Relaxed structures: Ti2TaNb8

The outermost plane of Nb on both faces of a (001) film of Ti2TaNb8 was replaced by Sc, V or Zr. The film has 22 atoms in its cell. They relaxed, at the in-plane lattice that an earlier step gave it.

A (001) film of Ti2TaNb8, about 12 Å thick (on the ordered crystal's own axes), relaxed in PBEsol:
22
Lattice="7.0462 0.0034 0 -1.5423 4.3961 0 0 0 24.8126" pbc="T T F"
Nb 2.532 3.357 6.846
Ti -0.027 2.459 7.283
Nb 4.383 1.538 7.72
Nb 1.938 0.68 8.214
Nb 4.778 4.145 8.67
Ta 2.182 3.234 9.419
Nb -0.393 2.331 9.905
Nb 4.096 1.437 10.465
Nb 1.493 0.524 11.013
Ti 4.386 4.007 11.577
Nb 1.836 3.113 12.164
Nb -0.712 2.219 12.649
Ti 3.785 1.328 13.235
Nb 1.174 0.412 13.799
Nb 4.074 3.898 14.348
Nb 1.517 3.001 14.908
Ta 5.989 2.101 15.394
Nb 3.392 1.19 16.142
Nb 0.728 0.256 16.598
Nb 3.787 3.797 17.093
Ti 1.151 2.872 17.53
Nb 5.639 1.978 17.967

A (001) film of Ti2TaNb8, about 12 Å thick (on the ordered crystal's own axes), relaxed in r2SCAN:
22
Lattice="7.0462 0.0034 0 -1.5423 4.3961 0 0 0 24.8126" pbc="T T F"
Nb 2.524 3.354 6.706
Ti -0.042 2.454 7.153
Nb 4.372 1.534 7.601
Nb 1.94 0.681 8.099
Nb 4.768 4.141 8.571
Ta 2.166 3.229 9.339
Nb -0.403 2.327 9.847
Nb 4.087 1.434 10.403
Nb 1.494 0.524 10.971
Ti 4.37 4.002 11.564
Nb 1.818 3.107 12.157
Nb -0.694 2.225 12.656
Ti 3.8 1.333 13.248
Nb 1.173 0.411 13.841
Nb 4.084 3.901 14.41
Nb 1.527 3.004 14.966
Ta 6.004 2.107 15.473
Nb 3.402 1.194 16.242
Nb 0.726 0.255 16.714
Nb 3.799 3.801 17.212
Ti 1.166 2.878 17.659
Nb 5.646 1.981 18.106

A (001) film of Ti2TaNb8, about 12 Å thick (on the ordered crystal's own axes), with Sc for the outermost Nb, relaxed in PBEsol:
22
Lattice="7.0462 0.0034 0 -1.5423 4.3961 0 0 0 24.1215" pbc="T T F"
Sc 2.814 3.456 6.115
Ti -0.13 2.423 6.996
Nb 4.401 1.544 7.55
Nb 1.907 0.669 7.844
Nb 4.837 4.166 8.384
Ta 2.173 3.231 8.928
Nb -0.385 2.333 9.605
Nb 4.077 1.43 10.104
Nb 1.523 0.534 10.675
Ti 4.384 4.007 11.26
Nb 1.834 3.112 11.784
Nb -0.71 2.22 12.337
Ti 3.787 1.328 12.862
Nb 1.143 0.401 13.446
Nb 4.094 3.905 14.017
Nb 1.51 2.998 14.517
Ta 5.998 2.104 15.194
Nb 3.333 1.169 15.737
Nb 0.76 0.267 16.277
Nb 3.77 3.791 16.571
Ti 1.255 2.909 17.126
Sc 5.357 1.879 18.007

A (001) film of Ti2TaNb8, about 12 Å thick (on the ordered crystal's own axes), with Sc for the outermost Nb, relaxed in r2SCAN:
22
Lattice="7.0462 0.0034 0 -1.5423 4.3961 0 0 0 24.1215" pbc="T T F"
Sc 2.858 3.471 5.974
Ti -0.16 2.413 6.86
Nb 4.387 1.539 7.471
Nb 1.902 0.667 7.717
Nb 4.846 4.169 8.309
Ta 2.155 3.225 8.83
Nb -0.393 2.331 9.548
Nb 4.069 1.427 10.047
Nb 1.522 0.534 10.636
Ti 4.383 4.006 11.267
Nb 1.817 3.106 11.76
Nb -0.693 2.226 12.362
Ti 3.788 1.329 12.854
Nb 1.145 0.402 13.485
Nb 4.102 3.908 14.074
Nb 1.518 3.001 14.573
Ta 6.015 2.11 15.292
Nb 3.324 1.166 15.813
Nb 0.764 0.268 16.404
Nb 3.783 3.796 16.651
Ti 1.284 2.919 17.261
Sc 5.313 1.864 18.148

A (001) film of Ti2TaNb8, about 12 Å thick (on the ordered crystal's own axes), with V for the outermost Nb, spin-polarized, relaxed in PBEsol:
22
Lattice="7.0462 0.0034 0 -1.5423 4.3961 0 0 0 24.1215" pbc="T T F"
V 2.557 3.366 6.623
Ti -0.032 2.457 6.982
Nb 4.367 1.532 7.392
Nb 1.937 0.68 7.887
Nb 4.779 4.145 8.34
Ta 2.184 3.235 9.057
Nb -0.402 2.328 9.577
Nb 4.092 1.436 10.125
Nb 1.507 0.529 10.671
Ti 4.384 4.006 11.233
Nb 1.839 3.114 11.817
Nb -0.714 2.218 12.305
Ti 3.787 1.329 12.889
Nb 1.16 0.407 13.45
Nb 4.079 3.9 13.996
Nb 1.527 3.004 14.545
Ta 5.987 2.1 15.065
Nb 3.391 1.19 15.782
Nb 0.73 0.256 16.234
Nb 3.804 3.803 16.73
Ti 1.157 2.874 17.139
V 5.614 1.969 17.499

A (001) film of Ti2TaNb8, about 12 Å thick (on the ordered crystal's own axes), with V for the outermost Nb, spin-polarized, relaxed in r2SCAN (doubtful):
22
Lattice="7.0462 0.0034 0 -1.5423 4.3961 0 0 0 24.1215" pbc="T T F"
V 2.658 3.401 6.345
Ti -0.083 2.439 6.811
Nb 4.362 1.53 7.326
Nb 1.874 0.657 7.771
Nb 4.797 4.152 8.286
Ta 2.165 3.228 8.914
Nb -0.442 2.313 9.51
Nb 4.053 1.422 10.064
Nb 1.505 0.528 10.624
Ti 4.365 4 11.245
Nb 1.803 3.101 11.781
Nb -0.679 2.23 12.341
Ti 3.806 1.335 12.876
Nb 1.161 0.407 13.498
Nb 4.117 3.913 14.058
Nb 1.567 3.018 14.612
Ta 6.006 2.107 15.207
Nb 3.373 1.183 15.836
Nb 0.793 0.278 16.351
Nb 3.808 3.805 16.795
Ti 1.208 2.892 17.311
V 5.513 1.934 17.777

A (001) film of Ti2TaNb8, about 12 Å thick (on the ordered crystal's own axes), with Zr for the outermost Nb, relaxed in PBEsol:
22
Lattice="7.0462 0.0034 0 -1.5423 4.3961 0 0 0 24.1215" pbc="T T F"
Zr 2.673 3.406 6.248
Ti -0.048 2.452 6.988
Nb 4.417 1.55 7.42
Nb 1.951 0.684 7.85
Nb 4.795 4.151 8.334
Ta 2.179 3.233 9.017
Nb -0.378 2.336 9.591
Nb 4.092 1.436 10.095
Nb 1.529 0.536 10.666
Ti 4.381 4.006 11.229
Nb 1.84 3.114 11.822
Nb -0.715 2.218 12.299
Ti 3.79 1.329 12.893
Nb 1.138 0.399 13.455
Nb 4.079 3.9 14.026
Nb 1.503 2.996 14.531
Ta 5.992 2.102 15.104
Nb 3.376 1.184 15.788
Nb 0.716 0.251 16.271
Nb 3.754 3.786 16.702
Ti 1.172 2.88 17.134
Zr 5.498 1.929 17.874

A (001) film of Ti2TaNb8, about 12 Å thick (on the ordered crystal's own axes), with Zr for the outermost Nb, relaxed in r2SCAN:
22
Lattice="7.0462 0.0034 0 -1.5423 4.3961 0 0 0 24.1215" pbc="T T F"
Zr 2.689 3.412 6.113
Ti -0.073 2.443 6.864
Nb 4.406 1.546 7.318
Nb 1.95 0.684 7.736
Nb 4.793 4.15 8.247
Ta 2.161 3.227 8.939
Nb -0.391 2.331 9.534
Nb 4.078 1.431 10.04
Nb 1.525 0.535 10.631
Ti 4.362 3.999 11.224
Nb 1.824 3.109 11.812
Nb -0.7 2.223 12.309
Ti 3.809 1.336 12.898
Nb 1.141 0.4 13.491
Nb 4.092 3.904 14.081
Nb 1.516 3 14.587
Ta 6.01 2.108 15.183
Nb 3.378 1.185 15.875
Nb 0.717 0.252 16.386
Nb 3.765 3.789 16.804
Ti 1.198 2.889 17.258
Zr 5.481 1.923 18.008
